Relaxed structures: CoFe

Biaxial strain was applied to CoFe in the (001) plane. Positive strain is tensile. The atoms and the rest of the lattice relaxed, so that the only stress is the imposed one.

CoFe (Pm-3m), -1.2% biaxial strain in the (001) plane, spin-polarized, relaxed in PBEsol (VASP):
{"group": "P4/mmm", "cell": {"a": 2.765, "c": 2.839}, "sites": [["Co", "1d", 0.5, 0.5, 0.5], ["Fe", "1a", 0, 0, 0]]}

CoFe (Pm-3m), -2.4% biaxial strain in the (001) plane, spin-polarized, relaxed in PBEsol (VASP):
{"group": "P4/mmm", "cell": {"a": 2.732, "c": 2.887}, "sites": [["Co", "1d", 0.5, 0.5, 0.5], ["Fe", "1a", 0, 0, 0]]}

CoFe (Pm-3m), -3.6% biaxial strain in the (001) plane, spin-polarized, relaxed in PBEsol (VASP):
{"group": "P4/mmm", "cell": {"a": 2.698, "c": 2.939}, "sites": [["Co", "1d", 0.5, 0.5, 0.5], ["Fe", "1a", 0, 0, 0]]}

CoFe (Pm-3m), -3.6% biaxial strain in the (001) plane, spin-polarized, relaxed in PBE (GPAW):
{"group": "P4/mmm", "cell": {"a": 2.748, "c": 2.991}, "sites": [["Co", "1d", 0.5, 0.5, 0.5], ["Fe", "1a", 0, 0, 0]]}

CoFe (Pm-3m), -3.6% biaxial strain in the (001) plane, other dimensions held, spin-polarized, relaxed in PBEsol (VASP):
{"group": "P4/mmm", "cell": {"a": 2.698, "c": 2.799}, "sites": [["Co", "1d", 0.5, 0.5, 0.5], ["Fe", "1a", 0, 0, 0]]}
